Relaxed structures: VSnPtSe6

Biaxial strain was applied to VSnPtSe6 in the (0001) plane. Positive strain is tensile. The atoms and the rest of the lattice relaxed, so that the only stress is the imposed one.

VSnPtSe6 (P3m1), -1% biaxial strain in the (0001) plane, spin-polarized, relaxed in rev-vdW-DF2 (VASP):
{"group": "P3m1", "cell": {"a": 3.683, "c": 17.116}, "sites": [["Pt", "1a", 0, 0, 0.3444], ["Se", "1b", "1/3", "2/3", 0.0974], ["Se", "1b", "1/3", "2/3", 0.4226], ["Se", "1b", "1/3", "2/3", 0.738], ["Se", "1c", "2/3", "1/3", 0.2653], ["Se", "1c", "2/3", "1/3", 0.5729], ["Se", "1c", "2/3", "1/3", 0.9031], ["Sn", "1a", 0, 0, 0.9999], ["V", "1a", 0, 0, 0.6564]]}

VSnPtSe6 (P3m1), +1% biaxial strain in the (0001) plane, spin-polarized, relaxed in rev-vdW-DF2 (VASP):
{"group": "P3m1", "cell": {"a": 3.758, "c": 16.688}, "sites": [["Pt", "1a", 0, 0, 0.3429], ["Se", "1b", "1/3", "2/3", 0.1004], ["Se", "1b", "1/3", "2/3", 0.4208], ["Se", "1b", "1/3", "2/3", 0.7371], ["Se", "1c", "2/3", "1/3", 0.2646], ["Se", "1c", "2/3", "1/3", 0.5724], ["Se", "1c", "2/3", "1/3", 0.9039], ["Sn", "1a", 0, 0, 0.0017], ["V", "1a", 0, 0, 0.6562]]}

VSnPtSe6 (P3m1), +2% biaxial strain in the (0001) plane, spin-polarized, relaxed in rev-vdW-DF2 (VASP):
{"group": "P3m1", "cell": {"a": 3.795, "c": 16.473}, "sites": [["Pt", "1a", 0, 0, 0.3419], ["Se", "1b", "1/3", "2/3", 0.1022], ["Se", "1b", "1/3", "2/3", 0.4198], ["Se", "1b", "1/3", "2/3", 0.7366], ["Se", "1c", "2/3", "1/3", 0.2639], ["Se", "1c", "2/3", "1/3", 0.5721], ["Se", "1c", "2/3", "1/3", 0.9046], ["Sn", "1a", 0, 0, 0.0029], ["V", "1a", 0, 0, 0.656]]}

VSnPtSe6 (P3m1), +2% biaxial strain in the (0001) plane, other dimensions held, spin-polarized, relaxed in rev-vdW-DF2 (VASP):
{"group": "P3m1", "cell": {"a": 3.795, "c": 16.906}, "sites": [["Pt", "1a", 0, 0, 0.3443], ["Se", "1b", "1/3", "2/3", 0.0983], ["Se", "1b", "1/3", "2/3", 0.4203], ["Se", "1b", "1/3", "2/3", 0.7343], ["Se", "1c", "2/3", "1/3", 0.2678], ["Se", "1c", "2/3", "1/3", 0.5731], ["Se", "1c", "2/3", "1/3", 0.9052], ["Sn", "1a", 0, 0, 0.0014], ["V", "1a", 0, 0, 0.6553]]}
